Relaxed structures: TiGe2

Films of TiGe2 were cut with (0001) or (11-20) faces. Each has the bulk's composition, and bare surfaces. The in-plane lattice was held at the bulk's, and all atoms relaxed.

The (0001) surface of TiGe2 (P6222), 11.3 Å film, relaxed in r2SCAN (our DFT code):
15
Lattice="4.9184 0 0 -2.4592 4.2595 0 0 0 22.0172" pbc="T T F"
Ge 1.324 0.69 6.428
Ge 1.136 3.57 6.428
Ti -1.23 2.13 6.559
Ge 0.014 1.395 8.725
Ge 2.445 2.864 8.725
Ti 2.459 0 8.789
Ge 3.692 0.708 11.009
Ti 1.23 2.13 11.009
Ge -1.232 3.551 11.009
Ti -1.23 2.13 13.228
Ge 1.201 0.71 13.292
Ge 1.258 3.549 13.292
Ti 2.459 0 15.458
Ge -0.065 1.491 15.59
Ge 2.524 2.768 15.59

The (0001) surface of TiGe2 (P6222), 11.3 Å film, relaxed in PBEsol (our DFT code):
15
Lattice="4.8806 0 0 -2.4403 4.2267 0 0 0 22.0172" pbc="T T F"
Ge 1.285 0.692 6.46
Ge 1.155 3.535 6.46
Ti -1.22 2.113 6.569
Ge 0.007 1.395 8.741
Ge 2.434 2.832 8.741
Ti 2.44 0 8.788
Ge 3.662 0.704 11.009
Ti 1.22 2.113 11.009
Ge -1.221 3.523 11.009
Ti -1.22 2.113 13.229
Ge 1.205 0.703 13.276
Ge 1.235 3.523 13.276
Ti 2.44 0 15.448
Ge -0.043 1.459 15.557
Ge 2.484 2.768 15.557

The (0001) surface of TiGe2 (P6222), 11.3 Å film, relaxed in LDA (CP2K):
15
Lattice="4.8477 0 0 -2.4239 4.1982 0 0 0 22.0172" pbc="T T F"
Ge 1.286 0.687 6.498
Ge 1.138 3.512 6.498
Ti -1.212 2.099 6.61
Ti 2.424 0 8.81
Ge 0.005 1.388 8.762
Ge 2.419 2.81 8.762
Ge 3.635 0.7 11.009
Ti 1.212 2.099 11.009
Ge -1.211 3.498 11.009
Ti -1.212 2.099 13.207
Ge 1.2 0.698 13.255
Ge 1.224 3.5 13.255
Ti 2.424 0 15.407
Ge -0.048 1.457 15.519
Ge 2.472 2.741 15.519

The (11-20) surface of TiGe2 (P6222), 10.6 Å film, relaxed in r2SCAN (our DFT code):
39
Lattice="6.782 0 0 0 8.519 0 0 0 22.7517" pbc="T T F"
Ti 4.521 0 6.594
Ge 4.524 2.566 6.572
Ge 4.519 5.953 6.572
Ge 2.221 0.672 7.525
Ge 0.039 7.847 7.525
Ge 2.237 3.484 7.697
Ge 0.024 5.035 7.697
Ti 0.033 2.13 7.837
Ti 2.228 6.389 7.837
Ti 4.521 4.259 8.723
Ge 4.474 1.41 8.903
Ge 4.569 7.108 8.903
Ge 6.78 0.702 10.133
Ge 6.774 3.604 10.14
Ge 2.269 4.915 10.14
Ge 2.263 7.817 10.133
Ti 2.237 2.108 10.168
Ti 0.024 6.411 10.168
Ti 4.521 0 11.376
Ge 4.521 2.849 11.376
Ge 4.521 5.67 11.376
Ge 2.263 0.702 12.619
Ti 0.024 2.108 12.584
Ge 2.269 3.604 12.612
Ge 6.774 4.915 12.612
Ti 2.237 6.411 12.584
Ge 6.78 7.817 12.619
Ge 4.569 1.41 13.849
Ge 4.474 7.108 13.849
Ti 4.521 4.259 14.029
Ti 2.228 2.13 14.915
Ti 0.033 6.389 14.915
Ge 0.024 3.484 15.055
Ge 2.237 5.035 15.055
Ge 0.039 0.672 15.227
Ge 2.221 7.847 15.227
Ti 4.521 0 16.158
Ge 4.519 2.566 16.18
Ge 4.524 5.953 16.18

The (11-20) surface of TiGe2 (P6222), 10.6 Å film, relaxed in PBEsol (our DFT code):
39
Lattice="6.7535 0 0 0 8.4535 0 0 0 22.7517" pbc="T T F"
Ti 4.502 0 6.624
Ge 4.502 2.583 6.582
Ge 4.503 5.87 6.582
Ge 2.228 0.67 7.586
Ge 0.023 7.784 7.586
Ge 2.235 3.463 7.726
Ge 0.016 4.99 7.726
Ti 0.018 2.112 7.848
Ti 2.233 6.342 7.848
Ti 4.502 4.227 8.769
Ge 4.463 1.412 8.923
Ge 4.542 7.041 8.923
Ge 6.751 0.698 10.146
Ge 6.747 3.563 10.149
Ge 2.258 4.89 10.149
Ge 2.253 7.755 10.146
Ti 2.231 2.093 10.172
Ti 0.02 6.361 10.172
Ti 4.502 0 11.376
Ge 4.502 2.822 11.376
Ge 4.502 5.631 11.376
Ge 2.253 0.698 12.606
Ti 0.02 2.093 12.58
Ge 2.258 3.563 12.603
Ge 6.747 4.89 12.603
Ti 2.231 6.361 12.58
Ge 6.751 7.755 12.606
Ge 4.542 1.412 13.828
Ge 4.463 7.041 13.828
Ti 4.502 4.227 13.983
Ti 2.233 2.112 14.904
Ti 0.018 6.342 14.904
Ge 0.016 3.463 15.025
Ge 2.235 4.99 15.025
Ge 0.023 0.67 15.166
Ge 2.228 7.784 15.166
Ti 4.502 0 16.128
Ge 4.503 2.583 16.17
Ge 4.502 5.87 16.17

The (11-20) surface of TiGe2 (P6222), 10.6 Å film, relaxed in LDA (CP2K):
39
Lattice="6.6894 0 0 0 8.3965 0 0 0 22.7517" pbc="T T F"
Ge 4.473 2.546 6.631
Ge 4.446 5.85 6.631
Ti 4.46 0 6.656
Ge 2.202 0.666 7.591
Ge 0.028 7.731 7.591
Ge 2.214 3.443 7.749
Ge 0.016 4.953 7.749
Ti 0.025 2.098 7.876
Ti 2.205 6.298 7.876
Ti 4.46 4.198 8.778
Ge 4.421 1.4 8.946
Ge 4.498 6.996 8.946
Ge 6.688 0.695 10.154
Ti 2.209 2.081 10.176
Ge 6.681 3.541 10.158
Ge 2.238 4.855 10.158
Ti 0.021 6.316 10.176
Ge 2.231 7.701 10.154
Ti 4.46 0 11.376
Ge 4.46 2.796 11.376
Ge 4.46 5.6 11.376
Ge 2.231 0.695 12.597
Ti 0.021 2.081 12.575
Ge 2.238 3.541 12.594
Ge 6.681 4.855 12.594
Ti 2.209 6.316 12.575
Ge 6.688 7.701 12.597
Ge 4.498 1.4 13.806
Ge 4.421 6.996 13.806
Ti 4.46 4.198 13.973
Ti 2.205 2.098 14.876
Ti 0.025 6.298 14.876
Ge 0.016 3.443 15.003
Ge 2.214 4.953 15.003
Ge 0.028 0.666 15.16
Ge 2.202 7.731 15.16
Ti 4.46 0 16.096
Ge 4.446 2.546 16.121
Ge 4.473 5.85 16.121
